Relaxed structures: In7P4As3

In In7P4As3, one In atom in 21 (site 1 of 7) was replaced by Zn or Ga. All runs used one cell of 42 atoms, in which the atoms and the lattice relaxed.

In7P4As3 (R3m), relaxed in r2SCAN:
{"group": "R3m", "cell": {"a": 4.236, "c": 72.669}, "sites": [["As", "3a", 0, 0, 0.322], ["As", "3a", 0, 0, 0.4641], ["As", "3a", 0, 0, 0.6063], ["In", "3a", 0, 0, 0.0014], ["In", "3a", 0, 0, 0.1436], ["In", "3a", 0, 0, 0.2857], ["In", "3a", 0, 0, 0.4278], ["In", "3a", 0, 0, 0.57], ["In", "3a", 0, 0, 0.7146], ["In", "3a", 0, 0, 0.8568], ["P", "3a", 0, 0, 0.0366], ["P", "3a", 0, 0, 0.1788], ["P", "3a", 0, 0, 0.7499], ["P", "3a", 0, 0, 0.892]]}

In7P4As3 (started in R3m), relaxed in PBEsol (doubtful: it relaxed to a cell whose proportions differ from the given one's by over 8%):
{"group": "Cm", "cell": {"a": 7.305, "b": 4.217, "c": 24.246, "beta": 95.76}, "sites": [["As", "2a", 0.1062, 0.5, 0.8188], ["As", "2a", 0.322, 0, 0.9661], ["As", "2a", 0.4641, 0, 0.3924], ["In", "2a", 0.0016, 0, 0.0047], ["In", "2a", 0.0699, 0.5, 0.7097], ["In", "2a", 0.1437, 0, 0.4309], ["In", "2a", 0.2147, 0.5, 0.144], ["In", "2a", 0.2858, 0, 0.8573], ["In", "2a", 0.3568, 0.5, 0.5702], ["In", "2a", 0.4278, 0, 0.2835], ["P", "2a", 0.0367, 0, 0.1102], ["P", "2a", 0.1788, 0, 0.5364], ["P", "2a", 0.2499, 0.5, 0.2497], ["P", "2a", 0.392, 0.5, 0.676]]}

In7P4As3 (R3m), relaxed in r2SCAN+D3(BJ)-ATM:
{"group": "R3m", "cell": {"a": 4.22, "c": 72.4}, "sites": [["As", "3a", 0, 0, 0.322], ["As", "3a", 0, 0, 0.4641], ["As", "3a", 0, 0, 0.6063], ["In", "3a", 0, 0, 0.0015], ["In", "3a", 0, 0, 0.1436], ["In", "3a", 0, 0, 0.2857], ["In", "3a", 0, 0, 0.4278], ["In", "3a", 0, 0, 0.57], ["In", "3a", 0, 0, 0.7146], ["In", "3a", 0, 0, 0.8568], ["P", "3a", 0, 0, 0.0367], ["P", "3a", 0, 0, 0.1788], ["P", "3a", 0, 0, 0.7499], ["P", "3a", 0, 0, 0.892]]}

In7P4As3 (R3m), relaxed in HSE06:
{"group": "R3m", "cell": {"a": 4.235, "c": 72.641}, "sites": [["As", "3a", 0, 0, 0.322], ["As", "3a", 0, 0, 0.4642], ["As", "3a", 0, 0, 0.6063], ["In", "3a", 0, 0, 0.0015], ["In", "3a", 0, 0, 0.1436], ["In", "3a", 0, 0, 0.2857], ["In", "3a", 0, 0, 0.4278], ["In", "3a", 0, 0, 0.57], ["In", "3a", 0, 0, 0.7146], ["In", "3a", 0, 0, 0.8568], ["P", "3a", 0, 0, 0.0367], ["P", "3a", 0, 0, 0.1788], ["P", "3a", 0, 0, 0.7499], ["P", "3a", 0, 0, 0.892]]}

Zn substituting for In (site 1 of 7) in In7P4As3 (R3m), 1 in 21, relaxed in r2SCAN:
42
Lattice="-6.3287 -3.6543 -0.0082 -6.3284 3.6537 -0.0164 2.0625 -1.1908 -24.1052" pbc="T T T"
As -8.609 -0.042 -23.381
As 0.068 -0.039 -23.365
As -4.268 0.168 -23.373
In -8.475 0.012 -20.77
In -4.248 0.025 -20.762
In -0.02 0.012 -20.751
As -4.252 -2.409 -19.792
As -6.368 1.232 -19.8
As -2.136 1.233 -19.793
In -4.244 -2.419 -17.16
In -6.356 1.23 -17.168
In -2.131 1.23 -17.16
P -6.355 -1.203 -16.33
P -2.136 -1.202 -16.321
P -4.246 2.451 -16.338
In -6.353 -1.205 -13.771
In -2.133 -1.204 -13.762
In -4.243 2.45 -13.777
P -8.465 0.014 -12.95
P -4.245 0.016 -12.942
P -0.025 0.015 -12.931
In -8.458 0.01 -10.391
In -4.238 0.012 -10.383
In -0.019 0.011 -10.371
As -6.351 1.229 -9.455
As -4.24 -2.422 -9.446
As -2.132 1.231 -9.446
In -4.235 -2.426 -6.799
In -6.345 1.226 -6.808
In -2.127 1.228 -6.799
P -6.347 -1.211 -5.991
P -2.126 -1.206 -5.983
P -4.24 2.448 -5.99
In -6.343 -1.243 -3.414
In -2.095 -1.193 -3.406
In -4.261 2.46 -3.412
P -8.455 0.01 -2.642
P -4.236 0.009 -2.634
P -0.019 0.011 -2.519
Zn 0.006 -0.004 -0.153
In -8.433 -0.001 -0.077
In -4.216 -0.004 -0.068

Zn substituting for In (site 1 of 7) in In7P4As3 (R3m), 1 in 21, relaxed in PBEsol (doubtful: it relaxed to a cell whose proportions differ from the given one's by over 8%):
42
Lattice="-6.299 -3.6362 -0.0055 -6.2994 3.637 -0.011 2.0682 -1.1941 -24.0018" pbc="T T T"
As -8.56 -0.055 -23.28
As 0.093 -0.054 -23.269
As -4.232 0.167 -23.274
In -8.426 0.008 -20.679
In -4.22 0.02 -20.673
In -0.013 0.007 -20.666
As -4.222 -2.404 -19.704
As -6.328 1.222 -19.709
As -2.117 1.222 -19.704
In -4.217 -2.41 -17.082
In -6.32 1.221 -17.088
In -2.115 1.221 -17.083
P -6.318 -1.201 -16.254
P -4.219 2.436 -16.264
P -2.119 -1.201 -16.249
In -6.316 -1.203 -13.709
In -2.116 -1.202 -13.703
In -4.217 2.435 -13.716
P -8.418 0.01 -12.891
P -4.218 0.012 -12.885
P -0.017 0.01 -12.877
In -8.413 0.007 -10.346
In -4.212 0.009 -10.341
In -0.012 0.007 -10.331
As -4.212 -2.415 -9.399
As -6.314 1.219 -9.405
As -2.115 1.221 -9.399
In -4.208 -2.418 -6.762
In -6.309 1.217 -6.768
In -2.111 1.219 -6.762
P -6.31 -1.208 -5.957
P -2.108 -1.204 -5.952
P -4.213 2.433 -5.957
In -6.308 -1.238 -3.392
In -2.081 -1.191 -3.387
In -4.235 2.445 -3.391
P -8.409 0.007 -2.624
P -4.21 0.006 -2.618
P -0.011 0.006 -2.506
Zn 0.003 -0.002 -0.159
In -8.396 0 -0.068
In -4.198 -0.002 -0.062

Zn substituting for In (site 1 of 7) in In7P4As3 (R3m), 1 in 21, relaxed in r2SCAN+D3(BJ)-ATM:
42
Lattice="-6.3049 -3.6405 -0.009 -6.3046 3.64 -0.018 2.0499 -1.1835 -24.0124" pbc="T T T"
As -8.583 -0.04 -23.295
As 0.064 -0.037 -23.277
As -4.257 0.173 -23.286
In -8.445 0.014 -20.694
In -4.235 0.027 -20.685
In -0.023 0.013 -20.673
As -4.238 -2.399 -19.716
As -6.347 1.229 -19.725
As -2.131 1.23 -19.718
In -4.23 -2.408 -17.094
In -6.334 1.227 -17.103
In -2.125 1.227 -17.095
P -6.334 -1.197 -16.268
P -2.13 -1.197 -16.259
P -4.232 2.443 -16.277
In -6.331 -1.199 -13.719
In -2.127 -1.198 -13.71
In -4.229 2.442 -13.725
P -8.436 0.016 -12.903
P -4.231 0.017 -12.894
P -0.027 0.016 -12.882
In -8.429 0.012 -10.353
In -4.225 0.013 -10.344
In -0.021 0.012 -10.331
As -4.227 -2.412 -9.409
As -6.33 1.226 -9.419
As -2.127 1.228 -9.409
In -4.221 -2.416 -6.773
In -6.323 1.223 -6.782
In -2.122 1.225 -6.773
P -6.326 -1.205 -5.969
P -2.12 -1.2 -5.96
P -4.227 2.44 -5.968
In -6.321 -1.237 -3.402
In -2.09 -1.188 -3.393
In -4.247 2.452 -3.399
P -8.425 0.011 -2.634
P -4.223 0.01 -2.625
P -0.021 0.012 -2.509
Zn 0.006 -0.004 -0.153
In -8.401 -0.001 -0.078
In -4.2 -0.004 -0.069

Zn substituting for In (site 1 of 7) in In7P4As3 (R3m), 1 in 21, relaxed in HSE06:
42
Lattice="-6.3211 -3.6495 0 -6.321 3.6494 0 2.1072 -1.2166 -24.1783" pbc="T T T"
As -8.539 -0.064 -23.408
As 0.111 -0.064 -23.408
As -4.214 0.128 -23.408
In -8.433 -0.004 -20.797
In -4.213 0.006 -20.797
In 0.007 -0.004 -20.797
As -4.213 -2.428 -19.823
As -6.325 1.213 -19.823
As -2.101 1.213 -19.823
In -4.213 -2.431 -17.185
In -6.322 1.214 -17.185
In -2.103 1.214 -17.185
P -6.32 -1.217 -16.352
P -2.106 -1.217 -16.352
P -4.213 2.432 -16.359
In -6.32 -1.217 -13.793
In -2.106 -1.217 -13.793
In -4.213 2.433 -13.798
P -8.428 -0.001 -12.966
P -4.213 0 -12.966
P 0.001 -0.001 -12.965
In -8.429 0 -10.409
In -4.214 0.001 -10.409
In 0 0 -10.407
As -4.214 -2.432 -9.47
As -6.322 1.216 -9.47
As -2.108 1.217 -9.47
In -4.215 -2.432 -6.824
In -6.322 1.217 -6.824
In -2.108 1.217 -6.824
P -6.322 -1.217 -6.006
P -2.107 -1.215 -6.006
P -4.216 2.434 -6.006
In -6.322 -1.246 -3.435
In -2.082 -1.201 -3.435
In -4.241 2.449 -3.435
P -8.429 0 -2.64
P -4.215 0 -2.64
P -0.001 0.001 -2.557
Zn 0 0 -0.187
In -8.429 0 -0.085
In -4.214 0 -0.085

Ga substituting for In (site 1 of 7) in In7P4As3 (R3m), 1 in 21, relaxed in r2SCAN:
42
Lattice="-6.3319 -3.6553 0 -6.3323 3.656 -0.0001 2.1105 -1.2185 -24.1289" pbc="T T T"
As -8.551 -0.061 -23.376
As 0.107 -0.062 -23.376
As -4.222 0.124 -23.376
In -8.466 -0.013 -20.737
In -4.222 0.027 -20.737
In 0.023 -0.013 -20.737
As -4.221 -2.417 -19.8
As -6.35 1.209 -19.8
As -2.094 1.209 -19.8
In -4.221 -2.431 -17.161
In -6.337 1.216 -17.161
In -2.106 1.216 -17.161
P -6.332 -1.219 -16.328
P -2.11 -1.218 -16.328
P -4.222 2.438 -16.343
In -6.332 -1.219 -13.768
In -2.11 -1.218 -13.768
In -4.223 2.438 -13.779
P -8.445 0 -12.945
P -4.222 0.002 -12.945
P 0.001 -0.001 -12.938
In -8.444 0 -10.389
In -4.222 0.002 -10.389
In 0.001 -0.001 -10.379
As -4.218 -2.434 -9.449
As -6.333 1.215 -9.449
As -2.113 1.22 -9.449
In -4.216 -2.433 -6.812
In -6.333 1.213 -6.812
In -2.116 1.222 -6.812
P -6.332 -1.229 -5.983
P -2.101 -1.213 -5.983
P -4.231 2.443 -5.984
In -6.332 -1.239 -3.422
In -2.093 -1.208 -3.422
In -4.24 2.448 -3.422
P -8.443 0 -2.644
P -4.221 0 -2.644
P 0 0 -2.5
In -8.443 0 -0.098
In -4.222 0 -0.098
Ga 0 0 -0.111

Ga substituting for In (site 1 of 7) in In7P4As3 (R3m), 1 in 21, relaxed in PBEsol (doubtful: it relaxed to a cell whose proportions differ from the given one's by over 8%):
42
Lattice="-6.3043 -3.6391 -0.0001 -6.3049 3.6402 -0.0001 2.1013 -1.2132 -24.0239" pbc="T T T"
As -8.512 -0.06 -23.275
As 0.105 -0.061 -23.275
As -4.204 0.122 -23.275
In -8.43 -0.013 -20.647
In -4.203 0.028 -20.647
In 0.023 -0.013 -20.647
As -4.203 -2.405 -19.71
As -6.323 1.203 -19.71
As -2.084 1.203 -19.71
In -4.203 -2.42 -17.081
In -6.31 1.211 -17.081
In -2.097 1.211 -17.082
P -6.305 -1.213 -16.254
P -2.101 -1.213 -16.254
P -4.204 2.427 -16.27
In -6.305 -1.214 -13.707
In -2.101 -1.212 -13.707
In -4.205 2.428 -13.719
P -8.408 0 -12.89
P -4.203 0.002 -12.89
P 0.002 -0.001 -12.882
In -8.408 0 -10.347
In -4.203 0.002 -10.347
In 0.001 -0.001 -10.337
As -4.2 -2.423 -9.407
As -6.306 1.21 -9.407
As -2.104 1.215 -9.407
In -4.197 -2.422 -6.78
In -6.305 1.207 -6.78
In -2.107 1.217 -6.78
P -6.304 -1.223 -5.958
P -2.092 -1.208 -5.958
P -4.213 2.432 -5.959
In -6.305 -1.233 -3.409
In -2.084 -1.203 -3.409
In -4.221 2.437 -3.409
P -8.406 0.001 -2.635
P -4.203 0 -2.635
P 0 0 -2.495
In -8.407 0.001 -0.101
In -4.203 0.001 -0.101
Ga 0 0 -0.115

Ga substituting for In (site 1 of 7) in In7P4As3 (R3m), 1 in 21, relaxed in r2SCAN+D3(BJ)-ATM:
42
Lattice="-6.3081 -3.6415 -0.0001 -6.3085 3.6422 -0.0001 2.1025 -1.2139 -24.039" pbc="T T T"
As -8.519 -0.061 -23.289
As 0.107 -0.062 -23.289
As -4.206 0.124 -23.289
In -8.434 -0.013 -20.661
In -4.206 0.027 -20.661
In 0.023 -0.013 -20.66
As -4.205 -2.407 -19.725
As -6.326 1.204 -19.725
As -2.086 1.204 -19.725
In -4.205 -2.422 -17.097
In -6.313 1.211 -17.097
In -2.098 1.212 -17.097
P -6.308 -1.214 -16.267
P -2.102 -1.214 -16.267
P -4.206 2.428 -16.283
In -6.309 -1.215 -13.717
In -2.102 -1.213 -13.717
In -4.207 2.429 -13.728
P -8.413 0 -12.897
P -4.206 0.002 -12.897
P 0.002 -0.001 -12.89
In -8.413 0 -10.351
In -4.206 0.002 -10.351
In 0.001 -0.001 -10.341
As -4.202 -2.425 -9.413
As -6.309 1.21 -9.413
As -2.105 1.215 -9.413
In -4.2 -2.424 -6.786
In -6.309 1.208 -6.786
In -2.109 1.217 -6.786
P -6.308 -1.225 -5.961
P -2.093 -1.208 -5.961
P -4.215 2.434 -5.962
In -6.308 -1.235 -3.409
In -2.084 -1.203 -3.409
In -4.224 2.439 -3.409
P -8.411 0 -2.634
P -4.206 0 -2.634
P 0 0 -2.49
In -8.411 0 -0.097
In -4.206 0 -0.097
Ga 0 0 -0.111

Ga substituting for In (site 1 of 7) in In7P4As3 (R3m), 1 in 21, relaxed in HSE06:
42
Lattice="-6.3306 -3.6549 0 -6.3307 3.655 0.0001 2.1105 -1.2185 -24.1233" pbc="T T T"
As -8.543 -0.059 -23.369
As 0.103 -0.059 -23.369
As -4.22 0.118 -23.369
In -8.463 -0.013 -20.73
In -4.22 0.025 -20.73
In 0.022 -0.013 -20.729
As -4.22 -2.418 -19.793
As -6.347 1.209 -19.793
As -2.094 1.209 -19.793
In -4.22 -2.432 -17.153
In -6.335 1.216 -17.153
In -2.106 1.216 -17.153
P -6.33 -1.219 -16.323
P -2.11 -1.218 -16.323
P -4.221 2.437 -16.336
In -6.331 -1.219 -13.764
In -2.109 -1.218 -13.764
In -4.221 2.437 -13.773
P -8.442 -0.001 -12.942
P -4.22 0.001 -12.942
P 0.002 -0.001 -12.936
In -8.442 -0.001 -10.387
In -4.22 0.001 -10.387
In 0.001 -0.001 -10.379
As -4.218 -2.434 -9.448
As -6.331 1.215 -9.448
As -2.112 1.219 -9.448
In -4.215 -2.434 -6.81
In -6.331 1.213 -6.81
In -2.115 1.221 -6.81
P -6.331 -1.228 -5.984
P -2.101 -1.213 -5.984
P -4.229 2.442 -5.984
In -6.331 -1.237 -3.423
In -2.094 -1.209 -3.423
In -4.237 2.446 -3.424
P -8.441 0 -2.644
P -4.22 0 -2.644
P 0 0 -2.509
In -8.441 0 -0.099
In -4.22 0 -0.099
Ga 0 0 -0.113
